Computed properties of Pt3Pd4NiSi8 (Pm)

The starting structure is that of PtSi (Pnma), with 1/2 of the Pt replaced by Pd and 1/8 of the Pt replaced by Ni in one ordered arrangement.

The geometry is from LDA (VASP, 450 eV cutoff) under symmetry constraints. Values from the machine-learned potential MACE-MPA-0 follow a separate relaxation.

Computing times, on virtual CPUs of a shared server
Method | k-points | One run
LDA (VASP) | 6×9×3 | 2.9 min on 8 CPUs
r2SCAN (VASP) | 6×9×3 | 5.1 min on 16 CPUs
MACE-MPA-0 | n/a | under 1 s on 1 CPU
One run is the wall time to compute the 16-atom cell from scratch, at fixed geometry with those k-points, plus any analysis of its bands, orbitals and charges, which differs between methods.

The density of states is a broadened average over interpolated bands, and can be 20% or more from the value at the Fermi level itself. The properties listed below are for a state with no moment on Ni. The k-mesh alone can make changes of about 3% in the density of states, so its trend here is hardly resolved.

Formation energy (eV/atom): LDA gives −0.670, MACE-MPA-0 gives −0.600
Volume per atom (Å³): LDA gives 14.17, MACE-MPA-0 gives 14.63
Bulk modulus (GPa): MACE-MPA-0 gives 159
Density of states within 0.4 eV of E_F (states/eV per atom): LDA gives 0.26

It has no band gap in LDA.

At 0 K, MACE-MPA-0 finds no imaginary vibration in a supercell of 32 atoms.

The crystal is monoclinic (Pm). Its primitive cell in POSCAR format:
Pt3Pd4NiSi8
1.0
5.4921 0 0
0 0 -3.4858
-0.0191 11.8449 0
Si Ni Pd Pt
8 1 4 3
Direct
0.689 0 0.0344
0.3246 0.5 0.4627
0.1765 0 0.2082
0.8185 0.5 0.2887
0.68 0 0.5422
0.3056 0.5 0.9519
0.1666 0 0.7189
0.8335 0.5 0.7975
0.0036 0 0.9042
0.4962 0.5 0.1505
0.0045 0 0.4053
0.4991 0.5 0.657
0.9971 0.5 0.597
0.5032 0 0.3446
0.9962 0.5 0.0899
0.5057 0 0.8471